Relaxed structures: MgCdSn2P4

In MgCdSn2P4, one Cd atom in 4 was replaced by Ag, In or Sb. All runs used one cell of 32 atoms, in which the atoms and the lattice relaxed.

Ag substituting for Cd in MgCdSn2P4 (I-4), 1 in 4, relaxed in PBEsol (VASP):
{"group": "I-4", "cell": {"a": 8.275, "c": 23.122}, "sites": [["Ag", "2d", 0, 0.5, 0.75], ["Cd", "2a", 0, 0, 0], ["Cd", "2b", 0, 0, 0.5], ["Cd", "2c", 0, 0.5, 0.25], ["Mg", "8g", 0.2487, 0.7489, 0.874], ["P", "8g", 0, 0.7481, 0.0634], ["P", "8g", 0.0004, 0.2552, 0.8107], ["P", "8g", 0.0007, 0.747, 0.5629], ["P", "8g", 0.0025, 0.2471, 0.313], ["Sn", "4e", 0, 0, 0.2496], ["Sn", "4f", 0, 0.5, 0.0005], ["Sn", "8g", 0.2464, 0.2504, 0.8745]]}

In substituting for Cd in MgCdSn2P4 (I-4), 1 in 4, relaxed in PBEsol (VASP):
{"group": "I-4", "cell": {"a": 8.363, "c": 23.056}, "sites": [["Cd", "2a", 0, 0, 0], ["Cd", "2b", 0, 0, 0.5], ["Cd", "2c", 0, 0.5, 0.25], ["In", "2d", 0, 0.5, 0.75], ["Mg", "8g", 0.2488, 0.7505, 0.3755], ["P", "8g", 0.0004, 0.2532, 0.5621], ["P", "8g", 0.0011, 0.2484, 0.3134], ["P", "8g", 0.0014, 0.2479, 0.8132], ["P", "8g", 0.0019, 0.7495, 0.0636], ["Sn", "4e", 0, 0, 0.2513], ["Sn", "4f", 0, 0.5, 0.0013], ["Sn", "8g", 0.247, 0.7519, 0.6242]]}

Sb substituting for Cd in MgCdSn2P4 (I-4), 1 in 4, relaxed in PBEsol (VASP):
{"group": "I-4", "cell": {"a": 8.422, "c": 22.989}, "sites": [["Cd", "2a", 0, 0, 0], ["Cd", "2b", 0, 0, 0.5], ["Cd", "2c", 0, 0.5, 0.25], ["Mg", "8g", 0.246, 0.7495, 0.3762], ["P", "8g", 0.0006, 0.7462, 0.0619], ["P", "8g", 0.0013, 0.2486, 0.3129], ["P", "8g", 0.0014, 0.2353, 0.816], ["P", "8g", 0.0022, 0.7484, 0.5635], ["Sb", "2d", 0, 0.5, 0.75], ["Sn", "4e", 0, 0, 0.2516], ["Sn", "4f", 0, 0.5, 0.5013], ["Sn", "8g", 0.246, 0.2522, 0.3764]]}
